Relaxed structures: La2PtCdGe2

In La2PtCdGe2, every Cd atom was replaced by Zn or Ag. Each began in the structure of La2PtCdGe2, and the atoms and the lattice relaxed within its symmetry.

La2PtZnGe2 (P-6m2), held on the lattice of La2PtCdGe2, relaxed in PBEsol (VASP):
{"group": "P-6m2", "cell": {"a": 4.423, "c": 8.362}, "sites": [["Ge", "1c", "1/3", "2/3", 0], ["Ge", "1d", "1/3", "2/3", 0.5], ["La", "2i", "2/3", "1/3", 0.271], ["Pt", "1b", 0, 0, 0.5], ["Zn", "1a", 0, 0, 0]]}
